Relaxed structures: Mg2CrTaN4

A uniaxial stress strained Mg2CrTaN4 along [100]. Positive strain is tensile. Indices refer to the conventional cell of the ordered crystal (P2/m). On the hexagonal axes of the simpler crystal in which Cr and Ta aren't told apart, [100] is of the type <10-10>. The atoms and the rest of the lattice relaxed, so that the only stress is the imposed one.

Mg2CrTaN4 (P2/m), spin-polarized, relaxed in r2SCAN (VASP):
{"group": "P2/m", "cell": {"a": 5.201, "b": 3.05, "c": 5.321, "beta": 108.84}, "sites": [["Cr", "1f", 0, 0.5, 0.5], ["Mg", "1a", 0, 0, 0], ["Mg", "1e", 0.5, 0.5, 0], ["N", "2m", 0.247, 0, 0.7347], ["N", "2n", 0.258, 0.5, 0.2661], ["Ta", "1g", 0.5, 0, 0.5]]}

Mg2CrTaN4 (P2/m), -1.5% uniaxial strain along [100], spin-polarized, relaxed in HSE06 (VASP):
{"group": "P2/m", "cell": {"a": 5.12, "b": 3.054, "c": 5.314, "beta": 108.49}, "sites": [["Cr", "1f", 0, 0.5, 0.5], ["Mg", "1a", 0, 0, 0], ["Mg", "1e", 0.5, 0.5, 0], ["N", "2m", 0.2457, 0, 0.7335], ["N", "2n", 0.2591, 0.5, 0.268], ["Ta", "1g", 0.5, 0, 0.5]]}

Mg2CrTaN4 (P2/m), -1.5% uniaxial strain along [100], spin-polarized, relaxed in PBEsol (VASP):
{"group": "P2/m", "cell": {"a": 5.072, "b": 3.029, "c": 5.336, "beta": 108.61}, "sites": [["Cr", "1f", 0, 0.5, 0.5], ["Mg", "1a", 0, 0, 0], ["Mg", "1e", 0.5, 0.5, 0], ["N", "2m", 0.2424, 0, 0.7347], ["N", "2n", 0.2546, 0.5, 0.265], ["Ta", "1g", 0.5, 0, 0.5]]}

Mg2CrTaN4 (P2/m), -1.5% uniaxial strain along [100], spin-polarized, relaxed in r2SCAN (VASP):
{"group": "P2/m", "cell": {"a": 5.123, "b": 3.057, "c": 5.328, "beta": 108.57}, "sites": [["Cr", "1f", 0, 0.5, 0.5], ["Mg", "1a", 0, 0, 0], ["Mg", "1e", 0.5, 0.5, 0], ["N", "2m", 0.2458, 0, 0.7356], ["N", "2n", 0.2579, 0.5, 0.2659], ["Ta", "1g", 0.5, 0, 0.5]]}

Mg2CrTaN4 (P2/m), -0.75% uniaxial strain along [100], spin-polarized, relaxed in HSE06 (VASP):
{"group": "P2/m", "cell": {"a": 5.159, "b": 3.051, "c": 5.311, "beta": 108.63}, "sites": [["Cr", "1f", 0, 0.5, 0.5], ["Mg", "1a", 0, 0, 0], ["Mg", "1e", 0.5, 0.5, 0], ["N", "2m", 0.2463, 0, 0.7331], ["N", "2n", 0.2591, 0.5, 0.2681], ["Ta", "1g", 0.5, 0, 0.5]]}

Mg2CrTaN4 (P2/m), -0.75% uniaxial strain along [100], spin-polarized, relaxed in PBEsol (VASP):
{"group": "P2/m", "cell": {"a": 5.111, "b": 3.026, "c": 5.33, "beta": 108.71}, "sites": [["Cr", "1f", 0, 0.5, 0.5], ["Mg", "1a", 0, 0, 0], ["Mg", "1e", 0.5, 0.5, 0], ["N", "2m", 0.243, 0, 0.7343], ["N", "2n", 0.2548, 0.5, 0.2651], ["Ta", "1g", 0.5, 0, 0.5]]}

Mg2CrTaN4 (P2/m), -0.75% uniaxial strain along [100], spin-polarized, relaxed in r2SCAN (VASP):
{"group": "P2/m", "cell": {"a": 5.162, "b": 3.053, "c": 5.324, "beta": 108.7}, "sites": [["Cr", "1f", 0, 0.5, 0.5], ["Mg", "1a", 0, 0, 0], ["Mg", "1e", 0.5, 0.5, 0], ["N", "2m", 0.2464, 0, 0.7352], ["N", "2n", 0.2579, 0.5, 0.266], ["Ta", "1g", 0.5, 0, 0.5]]}

Mg2CrTaN4 (P2/m), +0.75% uniaxial strain along [100], spin-polarized, relaxed in HSE06 (VASP):
{"group": "P2/m", "cell": {"a": 5.237, "b": 3.043, "c": 5.307, "beta": 108.96}, "sites": [["Cr", "1f", 0, 0.5, 0.5], ["Mg", "1a", 0, 0, 0], ["Mg", "1e", 0.5, 0.5, 0], ["N", "2m", 0.2476, 0, 0.7322], ["N", "2n", 0.2591, 0.5, 0.2682], ["Ta", "1g", 0.5, 0, 0.5]]}

Mg2CrTaN4 (P2/m), +0.75% uniaxial strain along [100], spin-polarized, relaxed in PBEsol (VASP):
{"group": "P2/m", "cell": {"a": 5.188, "b": 3.019, "c": 5.321, "beta": 108.96}, "sites": [["Cr", "1f", 0, 0.5, 0.5], ["Mg", "1a", 0, 0, 0], ["Mg", "1e", 0.5, 0.5, 0], ["N", "2m", 0.2441, 0, 0.7335], ["N", "2n", 0.255, 0.5, 0.2653], ["Ta", "1g", 0.5, 0, 0.5]]}

Mg2CrTaN4 (P2/m), +0.75% uniaxial strain along [100], spin-polarized, relaxed in r2SCAN (VASP):
{"group": "P2/m", "cell": {"a": 5.24, "b": 3.046, "c": 5.319, "beta": 109.01}, "sites": [["Cr", "1f", 0, 0.5, 0.5], ["Mg", "1a", 0, 0, 0], ["Mg", "1e", 0.5, 0.5, 0], ["N", "2m", 0.2476, 0, 0.7343], ["N", "2n", 0.258, 0.5, 0.2661], ["Ta", "1g", 0.5, 0, 0.5]]}

Mg2CrTaN4 (P2/m), +1.5% uniaxial strain along [100], spin-polarized, relaxed in HSE06 (VASP):
{"group": "P2/m", "cell": {"a": 5.276, "b": 3.04, "c": 5.306, "beta": 109.16}, "sites": [["Cr", "1f", 0, 0.5, 0.5], ["Mg", "1a", 0, 0, 0], ["Mg", "1e", 0.5, 0.5, 0], ["N", "2m", 0.2483, 0, 0.7316], ["N", "2n", 0.2591, 0.5, 0.2681], ["Ta", "1g", 0.5, 0, 0.5]]}

Mg2CrTaN4 (P2/m), +1.5% uniaxial strain along [100], spin-polarized, relaxed in PBEsol (VASP):
{"group": "P2/m", "cell": {"a": 5.227, "b": 3.016, "c": 5.317, "beta": 109.11}, "sites": [["Cr", "1f", 0, 0.5, 0.5], ["Mg", "1a", 0, 0, 0], ["Mg", "1e", 0.5, 0.5, 0], ["N", "2m", 0.2447, 0, 0.733], ["N", "2n", 0.2552, 0.5, 0.2654], ["Ta", "1g", 0.5, 0, 0.5]]}

Mg2CrTaN4 (P2/m), +1.5% uniaxial strain along [100], spin-polarized, relaxed in r2SCAN (VASP):
{"group": "P2/m", "cell": {"a": 5.279, "b": 3.043, "c": 5.317, "beta": 109.2}, "sites": [["Cr", "1f", 0, 0.5, 0.5], ["Mg", "1a", 0, 0, 0], ["Mg", "1e", 0.5, 0.5, 0], ["N", "2m", 0.2483, 0, 0.7338], ["N", "2n", 0.258, 0.5, 0.2661], ["Ta", "1g", 0.5, 0, 0.5]]}

Mg2CrTaN4 (P2/m), +1.5% uniaxial strain along [100], other dimensions held, spin-polarized, relaxed in HSE06 (VASP):
{"group": "P2/m", "cell": {"a": 5.276, "b": 3.047, "c": 5.317, "beta": 109.05}, "sites": [["Cr", "1f", 0, 0.5, 0.5], ["Mg", "1a", 0, 0, 0], ["Mg", "1e", 0.5, 0.5, 0], ["N", "2m", 0.2481, 0, 0.7314], ["N", "2n", 0.2596, 0.5, 0.2686], ["Ta", "1g", 0.5, 0, 0.5]]}

Mg2CrTaN4 (P2/m), +1.5% uniaxial strain along [100], other dimensions held, spin-polarized, relaxed in PBEsol (VASP):
{"group": "P2/m", "cell": {"a": 5.227, "b": 3.022, "c": 5.334, "beta": 109.09}, "sites": [["Cr", "1f", 0, 0.5, 0.5], ["Mg", "1a", 0, 0, 0], ["Mg", "1e", 0.5, 0.5, 0], ["N", "2m", 0.2447, 0, 0.7327], ["N", "2n", 0.2554, 0.5, 0.2659], ["Ta", "1g", 0.5, 0, 0.5]]}

Mg2CrTaN4 (P2/m), +1.5% uniaxial strain along [100], other dimensions held, spin-polarized, relaxed in r2SCAN (VASP):
{"group": "P2/m", "cell": {"a": 5.279, "b": 3.05, "c": 5.329, "beta": 109.11}, "sites": [["Cr", "1f", 0, 0.5, 0.5], ["Mg", "1a", 0, 0, 0], ["Mg", "1e", 0.5, 0.5, 0], ["N", "2m", 0.2482, 0, 0.7335], ["N", "2n", 0.2584, 0.5, 0.2666], ["Ta", "1g", 0.5, 0, 0.5]]}
